Relaxed structures: TlBiSe2

In strained TlBiSe2, one Tl atom in 7 was replaced by Co or Hg. All runs used one cell of 28 atoms, in which the atoms and the lattice normal to the strained plane relaxed.

TlBiSe2 (R-3m), under +2% of biaxial strain in the (0001) plane (on the ordered crystal's own axes), relaxed in PBEsol (VASP):
{"group": "R-3m", "cell": {"a": 4.322, "c": 21.809}, "sites": [["Bi", "3a", 0, 0, 0], ["Se", "6c", 0, 0, 0.2598], ["Tl", "3b", 0, 0, 0.5]]}

Co substituting for Tl in TlBiSe2 (R-3m), under +2% of biaxial strain in the (0001) plane (on the ordered crystal's own axes), 1 in 7, spin-polarized, relaxed in PBEsol (VASP):
{"group": "R-3", "cell": {"a": 11.435, "c": 20.737}, "sites": [["Bi", "3a", 0, 0, 0], ["Bi", "18f", 0.0458, 0.231, 0.6641], ["Co", "3b", 0, 0, 0.5], ["Se", "6c", 0, 0, 0.2567], ["Se", "18f", 0.0322, 0.1925, 0.4225], ["Se", "18f", 0.0498, 0.2438, 0.927], ["Tl", "18f", 0.0478, 0.2388, 0.1652]]}

Hg substituting for Tl in TlBiSe2 (R-3m), under +2% of biaxial strain in the (0001) plane (on the ordered crystal's own axes), 1 in 7, relaxed in PBEsol (VASP):
{"group": "R-3", "cell": {"a": 11.435, "c": 21.367}, "sites": [["Bi", "3a", 0, 0, 0], ["Bi", "18f", 0.0437, 0.2379, 0.6673], ["Hg", "3b", 0, 0, 0.5], ["Se", "6c", 0, 0, 0.2586], ["Se", "18f", 0.0458, 0.2329, 0.4093], ["Se", "18f", 0.048, 0.2388, 0.9257], ["Tl", "18f", 0.0501, 0.2397, 0.167]]}
